Relaxed structures: NbCoAl

In NbCoAl, one Nb atom in 9 was replaced by Ti, V or Mn. All runs used one cell of 27 atoms, in which the atoms and the lattice relaxed.

NbCoAl (I4mm), spin-polarized, relaxed in r2SCAN:
{"group": "I4mm", "cell": {"a": 2.899, "c": 10.151}, "sites": [["Al", "2a", 0, 0, 0.6964], ["Co", "2a", 0, 0, 0.3331], ["Nb", "2a", 0, 0, 0.9973]]}

NbCoAl (I4mm), spin-polarized, relaxed in PBEsol:
{"group": "I4mm", "cell": {"a": 2.822, "c": 10.308}, "sites": [["Al", "2a", 0, 0, 0.6965], ["Co", "2a", 0, 0, 0.3311], ["Nb", "2a", 0, 0, 0.9991]]}

Ti substituting for Nb in NbCoAl (I4mm), 1 in 9, spin-polarized, relaxed in r2SCAN:
{"group": "I4mm", "cell": {"a": 8.695, "c": 10.111}, "sites": [["Al", "2a", 0, 0, 0.6961], ["Al", "8c", 0.1672, 0.1672, 0.1956], ["Al", "8d", 0, 0.3315, 0.6973], ["Co", "2a", 0, 0, 0.3321], ["Co", "8c", 0.1654, 0.1654, 0.8359], ["Co", "8d", 0, 0.3333, 0.3314], ["Nb", "8c", 0.1665, 0.1665, 0.4969], ["Nb", "8d", 0, 0.3356, 0.9987], ["Ti", "2a", 0, 0, 0.9892]]}

Ti substituting for Nb in NbCoAl (I4mm), 1 in 9, spin-polarized, relaxed in PBEsol:
{"group": "I4mm", "cell": {"a": 8.478, "c": 10.252}, "sites": [["Al", "2a", 0, 0, 0.6958], ["Al", "8c", 0.1663, 0.1663, 0.1957], ["Al", "8d", 0, 0.3329, 0.6972], ["Co", "2a", 0, 0, 0.3314], ["Co", "8c", 0.1662, 0.1662, 0.8334], ["Co", "8d", 0, 0.3324, 0.3316], ["Nb", "8c", 0.166, 0.166, 0.5004], ["Nb", "8d", 0, 0.3351, 0.9995], ["Ti", "2a", 0, 0, 0.9822]]}

V substituting for Nb in NbCoAl (I4mm), 1 in 9, spin-polarized, relaxed in r2SCAN:
{"group": "I4mm", "cell": {"a": 8.668, "c": 10.114}, "sites": [["Al", "2a", 0, 0, 0.6962], ["Al", "8c", 0.1664, 0.1664, 0.1963], ["Al", "8d", 0, 0.3331, 0.6959], ["Co", "2a", 0, 0, 0.3338], ["Co", "8c", 0.1644, 0.1644, 0.8351], ["Co", "8d", 0, 0.3342, 0.3329], ["Nb", "8c", 0.1673, 0.1673, 0.4968], ["Nb", "8d", 0, 0.33, 0.9978], ["V", "2a", 0, 0, 0.9913]]}

V substituting for Nb in NbCoAl (I4mm), 1 in 9, spin-polarized, relaxed in PBEsol:
{"group": "I4mm", "cell": {"a": 8.429, "c": 10.278}, "sites": [["Al", "2a", 0, 0, 0.696], ["Al", "8c", 0.1656, 0.1656, 0.1953], ["Al", "8d", 0, 0.3339, 0.6961], ["Co", "2a", 0, 0, 0.332], ["Co", "8c", 0.1643, 0.1643, 0.833], ["Co", "8d", 0, 0.3328, 0.3314], ["Nb", "8c", 0.1663, 0.1663, 0.4997], ["Nb", "8d", 0, 0.3286, 0.9984], ["V", "2a", 0, 0, 0.9967]]}

Mn substituting for Nb in NbCoAl (I4mm), 1 in 9, spin-polarized, relaxed in r2SCAN (doubtful):
{"group": "I4mm", "cell": {"a": 8.67, "c": 10.173}, "sites": [["Al", "2a", 0, 0, 0.7026], ["Al", "8c", 0.1676, 0.1676, 0.1907], ["Al", "8d", 0, 0.3328, 0.6972], ["Co", "2a", 0, 0, 0.3278], ["Co", "8c", 0.1695, 0.1695, 0.8375], ["Co", "8d", 0, 0.329, 0.3311], ["Mn", "2a", 0, 0, 0.9891], ["Nb", "8c", 0.1636, 0.1636, 0.5009], ["Nb", "8d", 0, 0.3349, 0.9978]]}

Mn substituting for Nb in NbCoAl (I4mm), 1 in 9, spin-polarized, relaxed in PBEsol:
{"group": "I4mm", "cell": {"a": 8.391, "c": 10.298}, "sites": [["Al", "2a", 0, 0, 0.6924], ["Al", "8c", 0.1663, 0.1663, 0.1954], ["Al", "8d", 0, 0.3343, 0.6949], ["Co", "2a", 0, 0, 0.3297], ["Co", "8c", 0.1608, 0.1608, 0.8342], ["Co", "8d", 0, 0.3337, 0.3318], ["Mn", "2a", 0, 0, 0.0053], ["Nb", "8c", 0.1661, 0.1661, 0.4987], ["Nb", "8d", 0, 0.3234, 0.9982]]}
